Tetragonal SrZnHf2O6 from first principles

SrZnHf2O6 was built from SrCaHf2O6 (P4/mmm; itself made from SrTiO3 by substitution) by replacing Ca by Zn.

The geometry is from LDA (ABINIT, 42 Ha cutoff) under symmetry constraints. Single-point runs followed with r2SCAN (VASP). Values from the machine-learned potential MACE-MPA-0 and PBEsol (VASP) follow a separate relaxation.

Computing times, on virtual CPUs of a shared server
Method | k-points | One run
LDA (ABINIT) | 7×7×3 | 5.2 min on 16 CPUs
PBEsol (VASP) | 7×7×3 | not given
r2SCAN (VASP) | 7×7×3 | not given
MACE-MPA-0 | n/a | under 1 s on 1 CPU
One run is the wall time to compute the 10-atom cell from scratch, at fixed geometry with those k-points, plus any analysis of its bands, orbitals and charges, which differs between methods.

A machine-learned potential finds that this structure, once disturbed, distorts and gains at least 263 meV per atom.

The crystal is tetragonal (P4/mmm). Its primitive cell in POSCAR format:
SrZnHf2O6
1.0
4.0194 0 0
0 4.0194 0
0 0 8.0298
O Zn Sr Hf
6 1 1 2
Direct
0 0.5 0.2503
0.5 0 0.2503
0.5 0.5 0
0 0.5 0.7497
0.5 0 0.7497
0.5 0.5 0.5
0 0 0
0 0 0.5
0.5 0.5 0.2462
0.5 0.5 0.7538

Hf has 6 O at 1.98 to 2.04 Å.

Method | Band gap (eV) | Formation energy (eV/atom) | Volume per atom (Å³) | Harmonic-mean electron mass (m_e)
LDA | 0.40 | −3.022 | 12.97 | n/a
MACE-MPA-0 | n/a | −2.839 | 13.86 | n/a
r2SCAN | 0.83 | n/a | n/a | n/a
PBEsol | 0.35 | −2.771 | 13.43 | 0.283

In LDA the gap is indirect; the valence edge is mainly O p; the conduction edge is mainly Zn s and O p.

At 0 K, MACE-MPA-0 finds it unstable, with imaginary vibration at the zone centre (down to 157i cm⁻¹).